Monoclinic InGa4Al3SbAs7 from first principles

InGa4Al3SbAs7 was derived from InGa4Al3As8 (Pm; itself made from GaAs by substitution) by replacing 12.5% of the As by Sb in an ordered pattern.

Method
The geometry is from PBEsol (420 eV cutoff) under symmetry constraints. Values from the machine-learned potential PET-OMat-S follow a separate relaxation.

Computing times, on virtual CPUs of a shared Intel Xeon (Granite Rapids) server
Method | k-points | One run
PBEsol | 4×7×2 | 3.1 min on 2 CPUs
PET-OMat-S | n/a | under 1 s on 1 CPU
One run is the wall time to compute the 16-atom cell from scratch, at fixed geometry with those k-points, plus any analysis of its bands, orbitals and charges, which differs between methods.

Properties
Band gap (eV): PBEsol gives 0.09
Formation energy (eV/atom): PBEsol gives −0.286, PET-OMat-S gives −0.317
Volume per atom (Å³): PBEsol gives 24.11, PET-OMat-S gives 25.19
Bulk modulus (GPa): PET-OMat-S gives 57

The PBEsol gap is so narrow that the bands may be crossed or inverted.

Stability
At 0 K, PET-OMat-S finds no imaginary vibration in a supercell of 32 atoms. Its PBEsol energy of mixing from InGa4Al3As8 and InGa4Al3Sb8 in the Pm structure is +20 meV/atom.

Structure
The crystal is monoclinic (Pm). Its primitive cell in POSCAR format:
InGa4Al3SbAs7
1.0
7.0642 0 -0.0022
0 4.0861 0
-2.3589 0 13.3669
Al Ga Sb As In
3 4 1 7 1
Direct
0.9834 0.5 0.4916
0.7558 0.5 0.7557
0.5014 0.5 0.0022
0.9993 0 0.0017
0.2453 0.5 0.245
0.253 0 0.7628
0.7488 0 0.2435
0.1773 0 0.5675
0.4427 0.5 0.8178
0.1854 0.5 0.0607
0.6871 0 0.0604
0.4343 0 0.2997
0.9318 0.5 0.3067
0.7049 0.5 0.5716
0.9379 0 0.8182
0.5114 0 0.4949

In has 3 As at 2.57 to 2.61 and 1 Sb at 2.71 Å.